Crystal record: Zr2Fe3Ni (P63/mmc)

The starting structure is that of ScFe2 (P63/mmc), with the Fe on one of its sites replaced by Ni, and Sc replaced by Zr.

VASP relaxed the atoms and the lattice in PBE, with PBE PAW potentials (Fe_pv, Ni_pv, Zr_sv), a 520 eV cutoff, Gaussian smearing of 0.1 eV and 6×6×2 k-points along the computed cell's own vectors. The spins are collinear and spin–orbit coupling is left out, so no moment has an orbital part. An atom's moment is the part within a sphere round it, so the atoms' moments needn't add up to the cell's. In a test, such moments on V to Ni lay typically 0.2 to 0.4 μB from measured ordered moments. In a test, a search of spin orders like the one below ended with antiparallel spins for three in four known antiferromagnets, and with parallel ones for seven in eight ferromagnets.

Computing times, on virtual CPUs of a shared Intel Xeon server
Method | k-points | Work | Runs | Total CPU time
PBE (VASP) | 6×6×2 | 1 cell of 24 atoms, relaxed | 6 | 48 h
A total includes any relaxation, mostly from another method's geometry, and further runs for band edges, spin states, other properties or references, whose cells and meshes can differ.

The PBE formation energy is against the pure elements, each relaxed by the same method, and has no fitted corrections. In a test on known compounds, such values lay typically 0.05 eV per atom from measured enthalpies, and over 0.18 in one case of ten. It doesn't show whether the crystal is stable against other compounds.

Property | Method and value
Net spin moment of the 24-atom cell | PBE gives 0.44 μB
Formation energy | PBE gives −0.305 eV/atom
Volume | PBE gives 14.17 Å³ per atom

In PBE the state given has antiparallel spins that don't cancel, and no gap or one of under 0.1 eV. Its spins started with sizes of 3 μB on Fe. The crystal was first relaxed from a start with parallel spins, and two other patterns of signs were then tried at that geometry. The lower lay 27 meV per atom of Fe below the first state, so it was relaxed in its turn and is the one given. The first had antiparallel spins that don't cancel, with a net moment of 16.26 μB for this cell. An order that wasn't tried may lie lower. The relaxation kept the symmetry of the atoms and their starting spins. Any distortions of under 0.02 Å were then averaged out.

The crystal is hexagonal (P63/mmc). Its 24-atom cell in JSON:
{"lattice_angstrom": [[4.8794, 0.0, 0.0], [-2.4397, 4.2257, 0.0], [0.0, 0.0, 16.4888]], "species": ["Fe", "Fe", "Fe", "Fe", "Fe", "Fe", "Fe", "Fe", "Fe", "Fe", "Fe", "Fe", "Ni", "Ni", "Ni", "Ni", "Zr", "Zr", "Zr", "Zr", "Zr", "Zr", "Zr", "Zr"], "fractional": [[0.5, 0.5, 0.5], [0.5, 0.0, 0.5], [0.0, 0.5, 0.5], [0.5, 0.5, 0.0], [0.5, 0.0, 0.0], [0.0, 0.5, 0.0], [0.1646, 0.8354, 0.25], [0.1646, 0.3293, 0.25], [0.6707, 0.8354, 0.25], [0.8354, 0.1646, 0.75], [0.8354, 0.6707, 0.75], [0.3293, 0.1646, 0.75], [0.3333, 0.6667, 0.3756], [0.6667, 0.3333, 0.6244], [0.6667, 0.3333, 0.8756], [0.3333, 0.6667, 0.1244], [0.0, 0.0, 0.4081], [0.0, 0.0, 0.5919], [0.0, 0.0, 0.9081], [0.0, 0.0, 0.0919], [0.3333, 0.6667, 0.6582], [0.6667, 0.3333, 0.3418], [0.6667, 0.3333, 0.1582], [0.3333, 0.6667, 0.8418]]}

Spin moments in μB, in the same order of atoms:
PBE: −1.62 −1.62 −1.62 −1.62 −1.62 −1.62 1.68 1.68 1.68 1.68 1.68 1.68 0.07 0.07 0.07 0.07 0.15 0.15 0.15 0.15 −0.16 −0.16 −0.16 −0.16